Relaxed structures: Pt2Ni2SiGe3

A uniaxial stress strained Pt2Ni2SiGe3 along [001]. Positive strain is tensile. Indices refer to the conventional cell of the ordered crystal (Pm). The atoms and the rest of the lattice relaxed, so that the only stress is the imposed one.

Pt2Ni2SiGe3 (Pm), relaxed in PBEsol (Quantum ESPRESSO):
{"group": "Pm", "cell": {"a": 5.381, "b": 3.565, "c": 5.984, "beta": 90.14}, "sites": [["Ge", "1a", 0.1665, 0, 0.4143], ["Ge", "1a", 0.7078, 0, 0.0837], ["Ge", "1b", 0.29, 0.5, 0.9152], ["Ni", "1a", 0.0016, 0, 0.7977], ["Ni", "1b", 0.9937, 0.5, 0.1988], ["Pt", "1a", 0.5112, 0, 0.6928], ["Pt", "1b", 0.503, 0.5, 0.3092], ["Si", "1b", 0.8262, 0.5, 0.5885]]}

Pt2Ni2SiGe3 (Pm), relaxed in PBE (CP2K):
{"group": "Pm", "cell": {"a": 5.449, "b": 3.628, "c": 6.12, "beta": 90.05}, "sites": [["Ge", "1a", 0.1697, 0, 0.5845], ["Ge", "1a", 0.7101, 0, 0.9168], ["Ge", "1b", 0.2868, 0.5, 0.085], ["Ni", "1a", 0.9992, 0, 0.208], ["Ni", "1b", 0.9956, 0.5, 0.7958], ["Pt", "1a", 0.511, 0, 0.3058], ["Pt", "1b", 0.5055, 0.5, 0.6918], ["Si", "1b", 0.822, 0.5, 0.4122]]}

Pt2Ni2SiGe3 (Pm), -0.5% uniaxial strain along [001], relaxed in PBEsol (Quantum ESPRESSO):
{"group": "Pm", "cell": {"a": 5.386, "b": 3.574, "c": 5.954, "beta": 90.15}, "sites": [["Ge", "1a", 0.1664, 0, 0.4135], ["Ge", "1a", 0.7075, 0, 0.0845], ["Ge", "1b", 0.2904, 0.5, 0.9143], ["Ni", "1a", 0.0018, 0, 0.7983], ["Ni", "1b", 0.9933, 0.5, 0.1982], ["Pt", "1a", 0.5114, 0, 0.6925], ["Pt", "1b", 0.5027, 0.5, 0.3094], ["Si", "1b", 0.8266, 0.5, 0.5892]]}

Pt2Ni2SiGe3 (Pm), -0.5% uniaxial strain along [001], relaxed in PBE (CP2K):
{"group": "Pm", "cell": {"a": 5.457, "b": 3.634, "c": 6.089, "beta": 90.03}, "sites": [["Ge", "1a", 0.1695, 0, 0.5853], ["Ge", "1a", 0.7096, 0, 0.916], ["Ge", "1b", 0.2875, 0.5, 0.0855], ["Ni", "1a", 0.9993, 0, 0.2074], ["Ni", "1b", 0.9951, 0.5, 0.7969], ["Pt", "1a", 0.5112, 0, 0.306], ["Pt", "1b", 0.5052, 0.5, 0.6913], ["Si", "1b", 0.8226, 0.5, 0.4115]]}

Pt2Ni2SiGe3 (Pm), +0.5% uniaxial strain along [001], relaxed in PBEsol (Quantum ESPRESSO):
{"group": "Pm", "cell": {"a": 5.374, "b": 3.557, "c": 6.014, "beta": 90.13}, "sites": [["Ge", "1a", 0.1667, 0, 0.4151], ["Ge", "1a", 0.7084, 0, 0.0828], ["Ge", "1b", 0.2895, 0.5, 0.916], ["Ni", "1a", 0.0014, 0, 0.7969], ["Ni", "1b", 0.994, 0.5, 0.1995], ["Pt", "1a", 0.5109, 0, 0.6931], ["Pt", "1b", 0.5032, 0.5, 0.3088], ["Si", "1b", 0.8258, 0.5, 0.5878]]}

Pt2Ni2SiGe3 (Pm), +0.5% uniaxial strain along [001], relaxed in PBE (CP2K):
{"group": "Pm", "cell": {"a": 5.441, "b": 3.622, "c": 6.151, "beta": 90.07}, "sites": [["Ge", "1a", 0.17, 0, 0.5838], ["Ge", "1a", 0.7107, 0, 0.9175], ["Ge", "1b", 0.2862, 0.5, 0.0843], ["Ni", "1a", 0.9991, 0, 0.2089], ["Ni", "1b", 0.996, 0.5, 0.7951], ["Pt", "1a", 0.5108, 0, 0.3054], ["Pt", "1b", 0.5057, 0.5, 0.6922], ["Si", "1b", 0.8215, 0.5, 0.4128]]}

Pt2Ni2SiGe3 (Pm), +1% uniaxial strain along [001], relaxed in PBEsol (Quantum ESPRESSO):
{"group": "Pm", "cell": {"a": 5.37, "b": 3.549, "c": 6.044, "beta": 90.13}, "sites": [["Ge", "1a", 0.1669, 0, 0.4159], ["Ge", "1a", 0.709, 0, 0.0821], ["Ge", "1b", 0.289, 0.5, 0.9168], ["Ni", "1a", 0.0011, 0, 0.7962], ["Ni", "1b", 0.9944, 0.5, 0.2001], ["Pt", "1a", 0.5107, 0, 0.6935], ["Pt", "1b", 0.5035, 0.5, 0.3085], ["Si", "1b", 0.8253, 0.5, 0.5871]]}

Pt2Ni2SiGe3 (Pm), +1% uniaxial strain along [001], relaxed in r2SCAN (VASP):
{"group": "Pm", "cell": {"a": 5.389, "b": 3.559, "c": 6.107, "beta": 90.02}, "sites": [["Ge", "1a", 0.1695, 0, 0.4183], ["Ge", "1a", 0.7118, 0, 0.0808], ["Ge", "1b", 0.2855, 0.5, 0.9178], ["Ni", "1a", 0.9985, 0, 0.792], ["Ni", "1b", 0.9972, 0.5, 0.2047], ["Pt", "1a", 0.5085, 0, 0.6968], ["Pt", "1b", 0.506, 0.5, 0.3052], ["Si", "1b", 0.8229, 0.5, 0.5844]]}

Pt2Ni2SiGe3 (Pm), +1% uniaxial strain along [001], relaxed in PBE (CP2K):
{"group": "Pm", "cell": {"a": 5.434, "b": 3.615, "c": 6.181, "beta": 90.08}, "sites": [["Ge", "1a", 0.1703, 0, 0.5831], ["Ge", "1a", 0.7113, 0, 0.9182], ["Ge", "1b", 0.2855, 0.5, 0.0837], ["Ni", "1a", 0.9989, 0, 0.2095], ["Ni", "1b", 0.9964, 0.5, 0.7941], ["Pt", "1a", 0.5106, 0, 0.3051], ["Pt", "1b", 0.506, 0.5, 0.6927], ["Si", "1b", 0.821, 0.5, 0.4135]]}

Pt2Ni2SiGe3 (Pm), +1% uniaxial strain along [001], other dimensions held, relaxed in PBEsol (Quantum ESPRESSO):
{"group": "Pm", "cell": {"a": 5.381, "b": 3.565, "c": 6.044, "beta": 90.14}, "sites": [["Ge", "1a", 0.1675, 0, 0.4154], ["Ge", "1a", 0.7089, 0, 0.0827], ["Ge", "1b", 0.2888, 0.5, 0.9161], ["Ni", "1a", 0.0008, 0, 0.7959], ["Ni", "1b", 0.9947, 0.5, 0.2004], ["Pt", "1a", 0.5105, 0, 0.6936], ["Pt", "1b", 0.5038, 0.5, 0.3084], ["Si", "1b", 0.8248, 0.5, 0.5875]]}

Pt2Ni2SiGe3 (Pm), +1% uniaxial strain along [001], other dimensions held, relaxed in PBE (CP2K):
{"group": "Pm", "cell": {"a": 5.449, "b": 3.628, "c": 6.181, "beta": 90.05}, "sites": [["Ge", "1a", 0.1709, 0, 0.5834], ["Ge", "1a", 0.7113, 0, 0.9178], ["Ge", "1b", 0.2853, 0.5, 0.0843], ["Ni", "1a", 0.9985, 0, 0.2097], ["Ni", "1b", 0.9968, 0.5, 0.7939], ["Pt", "1a", 0.5105, 0, 0.305], ["Pt", "1b", 0.5063, 0.5, 0.6928], ["Si", "1b", 0.8204, 0.5, 0.4132]]}
